Crystal record: Co4SnP10 (R3m)

The starting structure is that of Cu4SnP10 (R3m), with Cu replaced by Co.

VASP relaxed the atoms and the lattice in PBE, with PBE PAW potentials (P, Co, Sn_d), a 520 eV cutoff, Gaussian smearing of 0.1 eV and 5×5×5 k-points along the computed cell's own vectors. The spins are collinear and spin–orbit coupling is left out, so no moment has an orbital part. An atom's moment is the part within a sphere round it, so the atoms' moments needn't add up to the cell's.

Computing times, on virtual CPUs of a shared server
Method | k-points | Work | Runs | Total CPU time
PBE (VASP) | 5×5×5 | 1 cell of 15 atoms, relaxed | 7 | 86 min
A total includes any relaxation, mostly from another method's geometry, and further runs for band edges, spin states, other properties or references, whose cells and meshes can differ.

The PBE formation energy is against the pure elements, each relaxed by the same method, and has no fitted corrections. In a test on known compounds, such values lay typically 0.05 eV per atom from measured enthalpies, and over 0.18 in one case of ten. It doesn't show whether the crystal is stable against other compounds.

The crystal is trigonal, R3m (No. 160, hexagonal axes), with a = 6.969 Å, c = 17.451 Å. These and the sites are of the conventional cell, and the computed one has 15 atoms.

Element | Site | Position | Spin moment in PBE (μB)
P | 9b | 0.3545, 0.1773, 0.1588 | 0.00
P | 3a | 0, 0, 0.1206 | 0.00
P | 9b | 0.3419, 0.1709, 0.2880 | 0.00
P | 9b | 0.0113, 0.5057, 0.0082 | 0.00
Co | 3a | 0, 0, 0.9989 | 0.00
Co | 9b | 0.0510, 0.5255, 0.1301 | 0.00
Sn | 3a | 0, 0, 0.5806 | 0.00

Property | Method and value
Net spin moment of the 15-atom cell | PBE gives 0.00 μB
Formation energy | PBE gives −0.094 eV/atom
Volume | PBE gives 16.31 Å³ per atom

In PBE the state given has no atom with a moment of 0.1 μB or more, and no gap or one of under 0.1 eV. Its spins started with sizes of 2.5 μB on Co. The crystal was first relaxed from a start with parallel spins, and two other patterns of signs were then tried at that geometry. Both ended with much the same moments as the first. An order that wasn't tried may lie lower. The relaxation kept the symmetry of the atoms and their starting spins. Any distortions of under 0.02 Å were then averaged out.